Relaxed structures: AuSnSb

In AuSnSb, a fraction x of the Sb atoms was replaced by Bi. Every composition used one cell of 9 atoms with 3 of these sites, and the atoms and the lattice relaxed.

AuSnSb (R3), relaxed in PBEsol (VASP):
{"group": "R3", "cell": {"a": 6.819, "c": 16.621}, "sites": [["Au", "3a", 0, 0, 0.0002], ["Au", "3a", 0, 0, 0.4934], ["Au", "3a", 0, 0, 0.8308], ["Sb", "9b", 0.0402, 0.3394, 0.3938], ["Sn", "9b", 0.0235, 0.73, 0.2466]]}

Au3Sn3BiSb2 (P1), relaxed in PBEsol (VASP):
9
Lattice="3.4728 1.9244 5.6453 -3.4451 1.9595 5.6165 0.0436 -3.9014 5.6364" pbc="T T T"
Sb -1.275 -1.715 6.633
Bi -0.876 2.004 6.614
Sb 2.223 -0.262 6.717
Au 0.044 -0.058 8.379
Sn 0.935 -2.323 9.703
Sn -2.247 0.391 9.839
Sn 1.459 1.816 9.821
Au 3.418 -1.984 11.247
Au 0.139 0.081 14.072

Au3Sn3Bi2Sb (P1), relaxed in PBEsol (VASP):
9
Lattice="3.508 1.9484 5.7292 -3.4296 1.8783 5.7066 -0.0217 -3.9268 5.753" pbc="T T T"
Bi -0.84 1.941 6.718
Sb -1.298 -1.755 6.81
Bi 2.216 -0.303 6.776
Au -0.02 -0.086 8.572
Sn 0.983 -2.259 9.934
Sn -2.432 0.379 9.863
Sn 1.486 1.698 10.024
Au 3.444 -1.925 11.418
Au 0.189 -0.093 14.345

AuSnBi (R3), relaxed in PBEsol (VASP):
{"group": "R3", "cell": {"a": 6.835, "c": 17.546}, "sites": [["Au", "3a", 0, 0, 0.5018], ["Au", "3a", 0, 0, 0.8355], ["Au", "3a", 0, 0, 0.9939], ["Bi", "9b", 0.0456, 0.3359, 0.3936], ["Sn", "9b", 0.0158, 0.7292, 0.2445]]}
